Relaxed structures: RbKNaCuF6

In RbKNaCuF6, every Cu atom was replaced by Ag or Au. Each began in the structure of RbKNaCuF6, and the atoms and the lattice relaxed within its symmetry.

RbKNaCuF6 (F-43m), spin-polarized, relaxed in r2SCAN (VASP):
{"group": "F-43m", "cell": {"a": 8.266}, "sites": [["Cu", "4b", 0, 0, 0.5], ["F", "24f", 0, 0, 0.2702], ["K", "4c", 0.25, 0.25, 0.25], ["Na", "4a", 0, 0, 0], ["Rb", "4d", 0.25, 0.25, 0.75]]}

RbKNaCuF6 (F-43m), spin-polarized, relaxed in SOGGA (VASP):
{"group": "F-43m", "cell": {"a": 8.301}, "sites": [["Cu", "4b", 0, 0, 0.5], ["F", "24f", 0, 0, 0.2705], ["K", "4c", 0.25, 0.25, 0.25], ["Na", "4a", 0, 0, 0], ["Rb", "4d", 0.25, 0.25, 0.75]]}

RbKNaCuF6 (F-43m), spin-polarized, relaxed in LDA (VASP):
{"group": "F-43m", "cell": {"a": 8.1}, "sites": [["Cu", "4b", 0, 0, 0.5], ["F", "24f", 0, 0, 0.268], ["K", "4c", 0.25, 0.25, 0.25], ["Na", "4a", 0, 0, 0], ["Rb", "4d", 0.25, 0.25, 0.75]]}

RbKNaCuF6 (F-43m), spin-polarized, relaxed in LAK (VASP):
{"group": "F-43m", "cell": {"a": 8.245}, "sites": [["Cu", "4b", 0, 0, 0.5], ["F", "24f", 0, 0, 0.2685], ["K", "4c", 0.25, 0.25, 0.25], ["Na", "4a", 0, 0, 0], ["Rb", "4d", 0.25, 0.25, 0.75]]}

RbKNaAgF6 (F-43m), relaxed in PBEsol (GPAW):
{"group": "F-43m", "cell": {"a": 8.579}, "sites": [["Ag", "4b", 0, 0, 0.5], ["F", "24f", 0, 0, 0.2585], ["K", "4c", 0.25, 0.25, 0.25], ["Na", "4a", 0, 0, 0], ["Rb", "4d", 0.25, 0.25, 0.75]]}

RbKNaAgF6 (F-43m), relaxed in SOGGA (VASP):
{"group": "F-43m", "cell": {"a": 8.568}, "sites": [["Ag", "4b", 0, 0, 0.5], ["F", "24f", 0, 0, 0.2587], ["K", "4c", 0.25, 0.25, 0.25], ["Na", "4a", 0, 0, 0], ["Rb", "4d", 0.25, 0.25, 0.75]]}

RbKNaAgF6 (F-43m), relaxed in LDA (VASP):
{"group": "F-43m", "cell": {"a": 8.359}, "sites": [["Ag", "4b", 0, 0, 0.5], ["F", "24f", 0, 0, 0.256], ["K", "4c", 0.25, 0.25, 0.25], ["Na", "4a", 0, 0, 0], ["Rb", "4d", 0.25, 0.25, 0.75]]}

RbKNaAuF6 (F-43m), relaxed in PBEsol (GPAW):
{"group": "F-43m", "cell": {"a": 8.678}, "sites": [["Au", "4b", 0, 0, 0.5], ["F", "24f", 0, 0, 0.255], ["K", "4c", 0.25, 0.25, 0.25], ["Na", "4a", 0, 0, 0], ["Rb", "4d", 0.25, 0.25, 0.75]]}

RbKNaAuF6 (F-43m), relaxed in SOGGA (VASP):
{"group": "F-43m", "cell": {"a": 8.641}, "sites": [["Au", "4b", 0, 0, 0.5], ["F", "24f", 0, 0, 0.2562], ["K", "4c", 0.25, 0.25, 0.25], ["Na", "4a", 0, 0, 0], ["Rb", "4d", 0.25, 0.25, 0.75]]}

RbKNaAuF6 (F-43m), relaxed in LDA (VASP):
{"group": "F-43m", "cell": {"a": 8.44}, "sites": [["Au", "4b", 0, 0, 0.5], ["F", "24f", 0, 0, 0.253], ["K", "4c", 0.25, 0.25, 0.25], ["Na", "4a", 0, 0, 0], ["Rb", "4d", 0.25, 0.25, 0.75]]}

RbKNaAuF6 (F-43m), relaxed in LAK (VASP):
{"group": "F-43m", "cell": {"a": 8.599}, "sites": [["Au", "4b", 0, 0, 0.5], ["F", "24f", 0, 0, 0.2522], ["K", "4c", 0.25, 0.25, 0.25], ["Na", "4a", 0, 0, 0], ["Rb", "4d", 0.25, 0.25, 0.75]]}

RbKNaAgF6 (F-43m), held on the lattice of RbKNaCuF6, relaxed in r2SCAN (VASP):
{"group": "F-43m", "cell": {"a": 8.267}, "sites": [["Ag", "4b", 0, 0, 0.5], ["F", "24f", 0, 0, 0.2533], ["K", "4c", 0.25, 0.25, 0.25], ["Na", "4a", 0, 0, 0], ["Rb", "4d", 0.25, 0.25, 0.75]]}

RbKNaAgF6 (F-43m), held on the lattice of RbKNaCuF6, relaxed in PBEsol (GPAW):
{"group": "F-43m", "cell": {"a": 8.317}, "sites": [["Ag", "4b", 0, 0, 0.5], ["F", "24f", 0, 0, 0.2548], ["K", "4c", 0.25, 0.25, 0.25], ["Na", "4a", 0, 0, 0], ["Rb", "4d", 0.25, 0.25, 0.75]]}

RbKNaAgF6 (F-43m), held on the lattice of RbKNaCuF6, relaxed in SOGGA (VASP):
{"group": "F-43m", "cell": {"a": 8.302}, "sites": [["Ag", "4b", 0, 0, 0.5], ["F", "24f", 0, 0, 0.2548], ["K", "4c", 0.25, 0.25, 0.25], ["Na", "4a", 0, 0, 0], ["Rb", "4d", 0.25, 0.25, 0.75]]}

RbKNaAgF6 (F-43m), held on the lattice of RbKNaCuF6, relaxed in LDA (VASP):
{"group": "F-43m", "cell": {"a": 8.1}, "sites": [["Ag", "4b", 0, 0, 0.5], ["F", "24f", 0, 0, 0.2523], ["K", "4c", 0.25, 0.25, 0.25], ["Na", "4a", 0, 0, 0], ["Rb", "4d", 0.25, 0.25, 0.75]]}
